Relaxed structures: Sc2InN3

Films of Sc2InN3 with (110) faces were cut to different thicknesses. Each has the bulk's composition, and bare surfaces. Indices refer to the conventional cell of the ordered crystal (I4/mmm). On the cubic axes of the simpler crystal in which Sc and In aren't told apart, (110) is of the type {100}. The in-plane lattice was held at the bulk's, and all atoms relaxed.

Sc2InN3 (I4/mmm), relaxed in LDA (GPAW):
{"group": "I4/mmm", "cell": {"a": 3.165, "c": 13.529}, "sites": [["In", "2b", 0, 0, 0.5], ["N", "2a", 0, 0, 0], ["N", "4e", 0, 0, 0.3283], ["Sc", "4e", 0, 0, 0.168]]}

The (110) surface of Sc2InN3 (I4/mmm), 4.5 Å film, relaxed in LDA (GPAW):
12
Lattice="7.1251 -0.0008 0 -1.4059 4.2502 0 0 0 15.2452" pbc="T T F"
In 0 0 6.501
N -0.703 2.125 6.451
N 2.203 0.729 6.595
Sc 4.285 1.417 6.572
Sc 1.434 2.832 6.572
N 3.517 3.521 6.595
Sc 2.137 0.707 8.673
N 4.22 1.396 8.65
In -0.703 2.125 8.744
N 1.5 2.854 8.65
Sc 3.582 3.542 8.673
N 0 0 8.794

The (110) surface of Sc2InN3 (I4/mmm), 6.7 Å film, relaxed in LDA (GPAW):
18
Lattice="7.1251 -0.0008 0 -1.4059 4.2502 0 0 0 17.4904" pbc="T T F"
In 0 0 6.46
N -0.703 2.125 6.462
N 2.215 0.733 6.582
Sc 4.254 1.407 6.6
Sc 1.465 2.842 6.6
N 3.504 3.517 6.582
N 0 0 8.745
Sc 2.106 0.697 8.745
N 4.223 1.397 8.745
In -0.703 2.125 8.745
N 1.496 2.853 8.745
Sc 3.613 3.553 8.745
N 2.215 0.733 10.908
Sc 4.254 1.407 10.89
Sc 1.465 2.842 10.89
N 3.504 3.517 10.908
In 0 0 11.031
N -0.703 2.125 11.028
